Relaxed structures: Ti2MnFePt2Ga2

In Ti2MnFePt2Ga2, one Mn atom in 4 was replaced by V, Cr or Cu. All runs used one cell of 32 atoms, in which the atoms and the lattice relaxed.

Ti2MnFePt2Ga2 (P-4m2), spin-polarized, relaxed in PBEsol:
{"group": "P-4m2", "cell": {"a": 4.241, "c": 6.0}, "sites": [["Fe", "1c", 0.5, 0.5, 0.5], ["Ga", "2g", 0, 0.5, 0.7485], ["Mn", "1a", 0, 0, 0], ["Pt", "1b", 0.5, 0.5, 0], ["Pt", "1d", 0, 0, 0.5], ["Ti", "2g", 0, 0.5, 0.2504]]}

V substituting for Mn in Ti2MnFePt2Ga2 (P-4m2), 1 in 4, spin-polarized, relaxed in PBEsol:
{"group": "I-4m2", "cell": {"a": 8.499, "c": 12.076}, "sites": [["Fe", "8h", 0.25, 0.25, 0.25], ["Ga", "8i", 0, 0.248, 0.3759], ["Ga", "8i", 0, 0.254, 0.8715], ["Mn", "2b", 0, 0, 0.5], ["Mn", "4f", 0, 0.5, 0.5003], ["Pt", "2c", 0, 0.5, 0.25], ["Pt", "2d", 0, 0.5, 0.75], ["Pt", "4e", 0, 0, 0.2494], ["Pt", "8g", 0.248, 0.248, 0], ["Ti", "8i", 0, 0.2487, 0.624], ["Ti", "8i", 0, 0.2544, 0.1285], ["V", "2a", 0, 0, 0]]}

V substituting for Mn in Ti2MnFePt2Ga2 (P-4m2), 1 in 4, spin-polarized, relaxed in r2SCAN (doubtful):
{"group": "I-4m2", "cell": {"a": 8.626, "c": 12.462}, "sites": [["Fe", "8h", 0.2498, 0.2502, 0.75], ["Ga", "8i", 0, 0.2479, 0.3726], ["Ga", "8i", 0, 0.2525, 0.8706], ["Mn", "2b", 0, 0, 0.5], ["Mn", "4f", 0, 0.5, 0.5023], ["Pt", "2c", 0, 0.5, 0.25], ["Pt", "2d", 0, 0.5, 0.75], ["Pt", "4e", 0, 0, 0.2448], ["Pt", "8g", 0.247, 0.247, 0], ["Ti", "8i", 0, 0.2484, 0.6304], ["Ti", "8i", 0, 0.252, 0.1311], ["V", "2a", 0, 0, 0]]}

Cr substituting for Mn in Ti2MnFePt2Ga2 (P-4m2), 1 in 4, spin-polarized, relaxed in PBEsol:
{"group": "I-4m2", "cell": {"a": 8.479, "c": 12.025}, "sites": [["Cr", "2a", 0, 0, 0], ["Fe", "8h", 0.2495, 0.2505, 0.75], ["Ga", "8i", 0, 0.2498, 0.3747], ["Ga", "8i", 0, 0.2501, 0.8744], ["Mn", "2b", 0, 0, 0.5], ["Mn", "4f", 0, 0.5, 0.5004], ["Pt", "2c", 0, 0.5, 0.25], ["Pt", "2d", 0, 0.5, 0.75], ["Pt", "4e", 0, 0, 0.2505], ["Pt", "8g", 0.2497, 0.2497, 0.5], ["Ti", "8i", 0, 0.2496, 0.6248], ["Ti", "8i", 0, 0.2501, 0.1253]]}

Cu substituting for Mn in Ti2MnFePt2Ga2 (P-4m2), 1 in 4, spin-polarized, relaxed in PBEsol:
{"group": "I-4m2", "cell": {"a": 8.506, "c": 12.018}, "sites": [["Cu", "2a", 0, 0, 0], ["Fe", "8h", 0.2495, 0.2505, 0.75], ["Ga", "8i", 0, 0.2482, 0.6249], ["Ga", "8i", 0, 0.2505, 0.1259], ["Mn", "2b", 0, 0, 0.5], ["Mn", "4f", 0, 0.5, 0.5005], ["Pt", "2c", 0, 0.5, 0.25], ["Pt", "2d", 0, 0.5, 0.75], ["Pt", "4e", 0, 0, 0.2503], ["Pt", "8g", 0.2493, 0.2493, 0.5], ["Ti", "8i", 0, 0.2488, 0.3752], ["Ti", "8i", 0, 0.2531, 0.8733]]}

Cu substituting for Mn in Ti2MnFePt2Ga2 (P-4m2), 1 in 4, spin-polarized, relaxed in r2SCAN (doubtful):
{"group": "I-4m2", "cell": {"a": 8.638, "c": 12.206}, "sites": [["Cu", "2a", 0, 0, 0], ["Fe", "8h", 0.249, 0.251, 0.75], ["Ga", "8i", 0, 0.2468, 0.6263], ["Ga", "8i", 0, 0.2476, 0.1268], ["Mn", "2b", 0, 0, 0.5], ["Mn", "4f", 0, 0.5, 0.5011], ["Pt", "2c", 0, 0.5, 0.25], ["Pt", "2d", 0, 0.5, 0.75], ["Pt", "4e", 0, 0, 0.253], ["Pt", "8g", 0.2478, 0.2478, 0.5], ["Ti", "8i", 0, 0.2459, 0.3729], ["Ti", "8i", 0, 0.2472, 0.8713]]}
